Relaxed structures: V6Cr5Al

The amount of Fe in V6Cr5Al was varied, by putting it in place of one V atom (next to 2 Al, 6 Cr and 6 V) in cells of 24 and 12 atoms. In each cell the atoms and the lattice relaxed.

V6Cr5Al (Immm), relaxed in HSE06:
{"group": "Immm", "cell": {"a": 4.06, "b": 5.816, "c": 12.449}, "sites": [["Al", "2c", 0, 0, 0.5], ["Cr", "2b", 0, 0.5, 0.5], ["Cr", "4i", 0, 0, 0.1687], ["Cr", "4j", 0, 0.5, 0.1596], ["V", "4g", 0, 0.2331, 0], ["V", "8l", 0, 0.2562, 0.329]]}

Fe substituting for V (next to 2 Al, 6 Cr and 6 V) in V6Cr5Al (Immm), 8.33% Fe, relaxed in r2SCAN:
24
Lattice="-4.0765 -5.8415 0 -4.0796 5.8437 0 -2.0398 2.9219 -6.1957" pbc="T T T"
Cr -6.117 0.001 -4.208
Cr -6.119 5.819 -4.246
V -4.073 -1.502 -4.08
V -8.155 1.489 -4.09
V -4.079 1.487 -4.089
Cr -6.108 2.928 -4.099
Cr -2.048 2.91 -4.119
V -4.083 4.354 -4.077
V -6.115 -1.432 -2.106
Cr -4.069 0.007 -2.097
V -6.113 1.42 -2.116
V -2.043 1.432 -2.119
V -6.119 4.409 -2.106
Cr -4.088 5.832 -2.077
Cr -4.077 -2.92 -1.988
Cr -4.079 2.897 -1.95
V -4.082 -4.476 0
V -4.074 -1.362 0
Cr -6.07 0.048 0
Cr -2.086 0.051 0
Fe -4.078 1.427 0
Al -6.097 2.894 0
Al -2.062 2.901 0
V -4.081 4.475 0

Fe substituting for V (next to 2 Al, 6 Cr and 6 V) in V6Cr5Al (Immm), 8.33% Fe, relaxed in PBEsol:
24
Lattice="-4.0542 -5.8101 0 -4.0575 5.8124 0 -2.0288 2.9062 -6.1483" pbc="T T T"
Cr -6.083 0.003 -4.17
Cr -6.086 5.792 -4.201
V -4.047 -1.497 -4.051
V -8.112 1.483 -4.057
V -4.056 1.481 -4.058
Cr -6.075 2.913 -4.066
Cr -2.037 2.896 -4.087
V -4.063 4.33 -4.049
V -6.084 -1.423 -2.091
Cr -4.046 0.007 -2.083
V -6.076 1.409 -2.098
V -2.035 1.423 -2.1
V -6.085 4.388 -2.09
Cr -4.066 5.802 -2.061
Cr -4.055 -2.903 -1.978
Cr -4.057 2.886 -1.947
V -4.059 -4.452 0
V -4.052 -1.353 0
Cr -6.045 0.041 0
Cr -2.067 0.044 0
Fe -4.057 1.414 0
Al -6.063 2.879 0
Al -2.052 2.886 0
V -4.059 4.449 0

Fe substituting for V (next to 2 Al, 6 Cr and 6 V) in V6Cr5Al (Immm), 8.33% Fe, relaxed in HSE06:
24
Lattice="-4.0342 -5.8107 0 -4.0437 5.8174 0 -2.0218 2.9087 -6.1881" pbc="T T T"
Cr -6.063 5.786 -4.257
Cr -6.059 0 -4.212
V -4.041 -1.493 -4.071
V -8.075 1.486 -4.082
V -4.043 1.479 -4.078
Cr -6.051 2.913 -4.095
Cr -2.031 2.89 -4.116
V -4.039 4.336 -4.064
V -6.053 -1.422 -2.106
Cr -4.03 0.004 -2.093
V -6.063 1.415 -2.117
V -2.017 1.427 -2.124
V -6.065 4.388 -2.11
Cr -4.053 5.799 -2.072
Cr -4.037 -2.909 -1.976
Cr -4.041 2.878 -1.932
V -4.044 -4.457 0
V -4.031 -1.351 0
Cr -5.997 0.066 0
Cr -2.083 0.069 0
Fe -4.038 1.433 0
Al -6.042 2.885 0
Al -2.042 2.891 0
V -4.043 4.462 0

Fe substituting for V (next to 2 Al, 6 Cr and 6 V) in V6Cr5Al (Immm), 16.7% Fe, relaxed in r2SCAN:
12
Lattice="-4.0423 0 0 0 -5.8326 0 -2.0212 -2.9163 6.1851" pbc="T T T"
Cr -2.021 -5.763 0
Fe 0 -4.414 0
Al -2.021 -2.96 0
V 0 -1.362 0
Cr -4.042 -2.936 1.957
Cr -4.042 -5.831 2.076
V -2.021 -4.42 2.107
V -2.021 -1.435 2.097
V -4.042 -7.336 4.078
V -4.042 -4.351 4.088
Cr -2.021 -2.915 4.109
Cr -2.021 -5.853 4.228

Fe substituting for V (next to 2 Al, 6 Cr and 6 V) in V6Cr5Al (Immm), 16.7% Fe, relaxed in PBEsol:
12
Lattice="-4.021 0 0 -0.0001 -5.7995 0 -2.0105 -2.8998 6.1426" pbc="T T T"
Cr -2.011 -5.74 0
Fe 0 -4.396 0
Al -2.011 -2.944 0
V 0 -1.359 0
Cr -4.021 -2.913 1.957
Cr -4.021 -5.798 2.063
V -2.011 -4.396 2.087
V -2.011 -1.422 2.082
V -4.021 -7.296 4.056
V -4.021 -4.322 4.061
Cr -2.011 -2.898 4.08
Cr -2.011 -5.812 4.186

Fe substituting for V (next to 2 Al, 6 Cr and 6 V) in V6Cr5Al (Immm), 16.7% Fe, relaxed in HSE06:
12
Lattice="-4.0151 0 0 0 -5.8005 0 -2.0076 -2.9003 6.1725" pbc="T T T"
Cr -2.008 -5.716 0
Fe 0 -4.373 0
Al -2.008 -2.939 0
V 0 -1.332 0
Cr -4.015 -2.933 1.931
Cr -4.015 -5.802 2.073
V -2.008 -4.4 2.116
V -2.008 -1.437 2.104
V -4.015 -7.3 4.057
V -4.015 -4.337 4.068
Cr -2.008 -2.902 4.099
Cr -2.008 -5.833 4.241
